Relaxed structures: Sn5SSe4

In Sn5SSe4 at 3 GPa, every S atom was replaced by O or Te. Each began in the structure of Sn5SSe4, and the atoms and the lattice relaxed at 3 GPa within its symmetry.

Sn5SSe4 (C2/m), at 3 GPa, relaxed in TM (VASP):
{"group": "C2/m", "cell": {"a": 13.632, "b": 4.119, "c": 10.069, "beta": 119.39}, "sites": [["S", "2c", 0, 0, 0.5], ["Se", "4i", 0.1033, 0.5, 0.9033], ["Se", "4i", 0.1975, 0, 0.3036], ["Sn", "2a", 0, 0, 0], ["Sn", "4i", 0.0949, 0.5, 0.4029], ["Sn", "4i", 0.1979, 0, 0.794]]}

Sn5SSe4 (C2/m), at 3 GPa, relaxed in LDA (SIESTA):
{"group": "C2/m", "cell": {"a": 13.637, "b": 4.12, "c": 10.071, "beta": 119.41}, "sites": [["S", "2c", 0, 0, 0.5], ["Se", "4i", 0.1031, 0.5, 0.9027], ["Se", "4i", 0.1973, 0, 0.3033], ["Sn", "2a", 0, 0, 0], ["Sn", "4i", 0.0952, 0.5, 0.4038], ["Sn", "4i", 0.1974, 0, 0.7928]]}

Sn5OSe4 (C2/m), at 3 GPa, relaxed in PBEsol (VASP):
{"group": "C2/m", "cell": {"a": 13.186, "b": 4.095, "c": 9.602, "beta": 118.58}, "sites": [["O", "2c", 0, 0, 0.5], ["Se", "4i", 0.1141, 0.5, 0.9114], ["Se", "4i", 0.1887, 0, 0.3135], ["Sn", "2a", 0, 0, 0], ["Sn", "4i", 0.0816, 0.5, 0.4108], ["Sn", "4i", 0.1777, 0, 0.7551]]}

Sn5TeSe4 (C2/m), at 3 GPa, relaxed in PBEsol (VASP):
{"group": "C2/m", "cell": {"a": 13.86, "b": 4.19, "c": 10.225, "beta": 119.36}, "sites": [["Se", "4i", 0.0935, 0.5, 0.8939], ["Se", "4i", 0.2046, 0, 0.2936], ["Sn", "2a", 0, 0, 0], ["Sn", "4i", 0.1074, 0.5, 0.3938], ["Sn", "4i", 0.2036, 0, 0.8112], ["Te", "2c", 0, 0, 0.5]]}

Sn5TeSe4 (C2/m), at 3 GPa, relaxed in TM (VASP):
{"group": "C2/m", "cell": {"a": 13.854, "b": 4.195, "c": 10.216, "beta": 119.31}, "sites": [["Se", "4i", 0.0914, 0.5, 0.8913], ["Se", "4i", 0.2047, 0, 0.2919], ["Sn", "2a", 0, 0, 0], ["Sn", "4i", 0.1089, 0.5, 0.3959], ["Sn", "4i", 0.2047, 0, 0.8136], ["Te", "2c", 0, 0, 0.5]]}

Sn5TeSe4 (C2/m), at 3 GPa, relaxed in LDA (SIESTA):
{"group": "C2/m", "cell": {"a": 13.876, "b": 4.193, "c": 10.238, "beta": 119.39}, "sites": [["Se", "4i", 0.0938, 0.5, 0.8941], ["Se", "4i", 0.2043, 0, 0.2939], ["Sn", "2a", 0, 0, 0], ["Sn", "4i", 0.107, 0.5, 0.3947], ["Sn", "4i", 0.2032, 0, 0.8103], ["Te", "2c", 0, 0, 0.5]]}
